Computed properties of WMoRuCo (Pmmm)

This crystal was built from NbMoRuCo (Pmmm; itself made from NbRu3 by substitution) by replacing Nb by W.

Structure relaxed by PBEsol in the program VASP. Relaxed separately: the machine-learned potential PET-OMat-S and PBE (Quantum ESPRESSO).

Computing times, on virtual CPUs of a shared server
Method | k-points | One run
PBEsol (VASP) | 10×11×10 | not given
PBE (Quantum ESPRESSO) | 10×11×10 | 63 s on 8 CPUs
TPSS (Quantum ESPRESSO) | 10×11×10 | 3.3 min on 8 CPUs
PET-OMat-S | n/a | under 1 s on 1 CPU
One run is the wall time to compute the 4-atom cell from scratch, at fixed geometry with those k-points, plus any analysis of its bands, orbitals and charges, which differs between methods.

The density of states is a broadened average over interpolated bands, and can be 20% or more from the value at the Fermi level itself. The properties listed below are for a state with no moment on Co. The Fermi velocity is from interpolated bands, which at times puts it 10 to 20% too low.

Property | PBEsol | PET-OMat-S | PBE
Formation energy (eV/atom) | 0.031 | 0.049 | 0.052
Volume per atom (Å³) | 13.56 | 14.00 | 13.97
Bulk modulus (GPa) | n/a | 264 | n/a
Density of states at E_F (states/eV per atom) | 0.83 | n/a | 0.86
Mean Fermi velocity (10⁵ m/s) | 5.2 | n/a | 5.0

It has no band gap in PBEsol, and the states at the Fermi level are mainly Co d, Ru d and Mo d.

At 0 K, PET-OMat-S finds no imaginary vibration in a supercell of 32 atoms. In PBEsol it is unstable against its elements.

Orthorhombic, Pmmm (No. 47), with a = 3.730 Å, b = 3.801 Å, c = 3.825 Å
Co 1f (1/2, 1/2, 0)
W 1a (0, 0, 0)
Mo 1g (0, 1/2, 1/2)
Ru 1d (1/2, 0, 1/2)